Relaxed structures: HfV4C3

A uniaxial stress strained HfV4C3 along [0001]. Positive strain is tensile. Indices refer to the conventional cell of the ordered crystal (P63/mmc). The atoms and the rest of the lattice relaxed, so that the only stress is the imposed one.

HfV4C3 (P63/mmc), unstable to distortion according to a learned potential, relaxed in PBEsol (VASP):
{"group": "P6_3/mmc", "cell": {"a": 2.916, "c": 23.771}, "sites": [["C", "2a", 0, 0, 0], ["C", "4f", "1/3", "2/3", 0.602], ["Hf", "2c", "1/3", "2/3", 0.25], ["V", "4e", 0, 0, 0.1464], ["V", "4f", "1/3", "2/3", 0.0511]]}

HfV4C3 (P63/mmc), -2% uniaxial strain along [0001], relaxed in r2SCAN (VASP):
{"group": "P6_3/mmc", "cell": {"a": 2.957, "c": 23.377}, "sites": [["C", "2a", 0, 0, 0], ["C", "4f", "1/3", "2/3", 0.6029], ["Hf", "2c", "1/3", "2/3", 0.25], ["V", "4e", 0, 0, 0.1474], ["V", "4f", "1/3", "2/3", 0.0509]]}

HfV4C3 (P63/mmc), -2% uniaxial strain along [0001], relaxed in PBEsol (VASP):
{"group": "P6_3/mmc", "cell": {"a": 2.93, "c": 23.295}, "sites": [["C", "2a", 0, 0, 0], ["C", "4f", "1/3", "2/3", 0.6026], ["Hf", "2c", "1/3", "2/3", 0.25], ["V", "4e", 0, 0, 0.1472], ["V", "4f", "1/3", "2/3", 0.0512]]}

HfV4C3 (P63/mmc), -1% uniaxial strain along [0001], relaxed in r2SCAN (VASP):
{"group": "P6_3/mmc", "cell": {"a": 2.949, "c": 23.616}, "sites": [["C", "2a", 0, 0, 0], ["C", "4f", "1/3", "2/3", 0.6027], ["Hf", "2c", "1/3", "2/3", 0.25], ["V", "4e", 0, 0, 0.1471], ["V", "4f", "1/3", "2/3", 0.051]]}

HfV4C3 (P63/mmc), -1% uniaxial strain along [0001], relaxed in PBEsol (VASP):
{"group": "P6_3/mmc", "cell": {"a": 2.922, "c": 23.533}, "sites": [["C", "2a", 0, 0, 0], ["C", "4f", "1/3", "2/3", 0.6023], ["Hf", "2c", "1/3", "2/3", 0.25], ["V", "4e", 0, 0, 0.1469], ["V", "4f", "1/3", "2/3", 0.0512]]}

HfV4C3 (P63/mmc), +1% uniaxial strain along [0001], relaxed in r2SCAN (VASP):
{"group": "P6_3/mmc", "cell": {"a": 2.936, "c": 24.093}, "sites": [["C", "2a", 0, 0, 0], ["C", "4f", "1/3", "2/3", 0.6021], ["Hf", "2c", "1/3", "2/3", 0.25], ["V", "4e", 0, 0, 0.1463], ["V", "4f", "1/3", "2/3", 0.0509]]}

HfV4C3 (P63/mmc), +1% uniaxial strain along [0001], relaxed in PBEsol (VASP):
{"group": "P6_3/mmc", "cell": {"a": 2.91, "c": 24.008}, "sites": [["C", "2a", 0, 0, 0], ["C", "4f", "1/3", "2/3", 0.6017], ["Hf", "2c", "1/3", "2/3", 0.25], ["V", "4e", 0, 0, 0.1459], ["V", "4f", "1/3", "2/3", 0.051]]}

HfV4C3 (P63/mmc), +2% uniaxial strain along [0001], relaxed in r2SCAN (VASP):
{"group": "P6_3/mmc", "cell": {"a": 2.931, "c": 24.332}, "sites": [["C", "2a", 0, 0, 0], ["C", "4f", "1/3", "2/3", 0.6018], ["Hf", "2c", "1/3", "2/3", 0.25], ["V", "4e", 0, 0, 0.1457], ["V", "4f", "1/3", "2/3", 0.0507]]}

HfV4C3 (P63/mmc), +2% uniaxial strain along [0001], relaxed in PBEsol (VASP):
{"group": "P6_3/mmc", "cell": {"a": 2.904, "c": 24.246}, "sites": [["C", "2a", 0, 0, 0], ["C", "4f", "1/3", "2/3", 0.6013], ["Hf", "2c", "1/3", "2/3", 0.25], ["V", "4e", 0, 0, 0.1454], ["V", "4f", "1/3", "2/3", 0.0508]]}

HfV4C3 (P63/mmc), +2% uniaxial strain along [0001], other dimensions held, relaxed in r2SCAN (VASP):
{"group": "P6_3/mmc", "cell": {"a": 2.942, "c": 24.332}, "sites": [["C", "2a", 0, 0, 0], ["C", "4f", "1/3", "2/3", 0.6017], ["Hf", "2c", "1/3", "2/3", 0.25], ["V", "4e", 0, 0, 0.1456], ["V", "4f", "1/3", "2/3", 0.0507]]}

HfV4C3 (P63/mmc), +2% uniaxial strain along [0001], other dimensions held, relaxed in PBEsol (VASP):
{"group": "P6_3/mmc", "cell": {"a": 2.916, "c": 24.246}, "sites": [["C", "2a", 0, 0, 0], ["C", "4f", "1/3", "2/3", 0.6013], ["Hf", "2c", "1/3", "2/3", 0.25], ["V", "4e", 0, 0, 0.1452], ["V", "4f", "1/3", "2/3", 0.0508]]}
